Relaxed structures: TaMoS2Se2

In strained TaMoS2Se2, one S atom in 8 (next to 3 Mo) was replaced by P, Cl or As. All runs used one cell of 24 atoms, in which the atoms and the lattice normal to the strained plane relaxed.

TaMoS2Se2 (P3m1), under -1.5% of biaxial strain in the (0001) plane, relaxed in PBE+D3(BJ) (VASP):
{"group": "P3m1", "cell": {"a": 3.241, "c": 12.41}, "sites": [["Mo", "1c", "2/3", "1/3", 0.7605], ["S", "1a", 0, 0, 0.8826], ["S", "1c", "2/3", "1/3", 0.1131], ["Se", "1a", 0, 0, 0.6232], ["Se", "1c", "2/3", "1/3", 0.3816], ["Ta", "1a", 0, 0, 0.239]]}

P substituting for S (next to 3 Mo) in TaMoS2Se2 (P3m1), under -1.5% of biaxial strain in the (0001) plane, 1 in 8, relaxed in PBE+D3(BJ) (VASP):
{"group": "P3m1", "cell": {"a": 6.482, "c": 12.264}, "sites": [["Mo", "1b", "1/3", "2/3", 0.2383], ["Mo", "3d", 0.3343, 0.1672, 0.238], ["P", "1a", 0, 0, 0.1151], ["S", "1b", "1/3", "2/3", 0.8894], ["S", "3d", 0.0003, 0.5002, 0.1155], ["S", "3d", 0.3305, 0.1653, 0.8897], ["Se", "1a", 0, 0, 0.3761], ["Se", "1b", "1/3", "2/3", 0.6191], ["Se", "3d", 0.0019, 0.501, 0.3776], ["Se", "3d", 0.3342, 0.1671, 0.6175], ["Ta", "1a", 0, 0, 0.7598], ["Ta", "3d", 0.5008, 0.0017, 0.7624]]}

Cl substituting for S (next to 3 Mo) in TaMoS2Se2 (P3m1), under -1.5% of biaxial strain in the (0001) plane, 1 in 8, relaxed in PBE+D3(BJ) (VASP):
{"group": "P3m1", "cell": {"a": 6.482, "c": 12.265}, "sites": [["Cl", "1a", 0, 0, 0.1111], ["Mo", "1b", "1/3", "2/3", 0.2422], ["Mo", "3d", 0.3371, 0.1685, 0.2407], ["S", "1b", "1/3", "2/3", 0.888], ["S", "3d", 0.0008, 0.5004, 0.1173], ["S", "3d", 0.3345, 0.1673, 0.887], ["Se", "1a", 0, 0, 0.3784], ["Se", "1b", "1/3", "2/3", 0.6149], ["Se", "3d", 0.3332, 0.1666, 0.6164], ["Se", "3d", 0.5014, 0.0028, 0.3813], ["Ta", "1a", 0, 0, 0.7599], ["Ta", "3d", 0.0021, 0.501, 0.7593]]}

As substituting for S (next to 3 Mo) in TaMoS2Se2 (P3m1), under -1.5% of biaxial strain in the (0001) plane, 1 in 8, relaxed in PBE+D3(BJ) (VASP):
{"group": "P3m1", "cell": {"a": 6.482, "c": 12.292}, "sites": [["As", "1a", 0, 0, 0.1016], ["Mo", "1b", "1/3", "2/3", 0.2403], ["Mo", "3d", 0.3367, 0.1683, 0.2399], ["S", "1b", "1/3", "2/3", 0.8891], ["S", "3d", 0.0003, 0.5002, 0.1177], ["S", "3d", 0.3296, 0.1648, 0.8889], ["Se", "1a", 0, 0, 0.3752], ["Se", "1b", "1/3", "2/3", 0.6191], ["Se", "3d", 0.0015, 0.5007, 0.3792], ["Se", "3d", 0.3347, 0.1673, 0.6173], ["Ta", "1a", 0, 0, 0.7587], ["Ta", "3d", 0.5006, 0.0013, 0.7623]]}
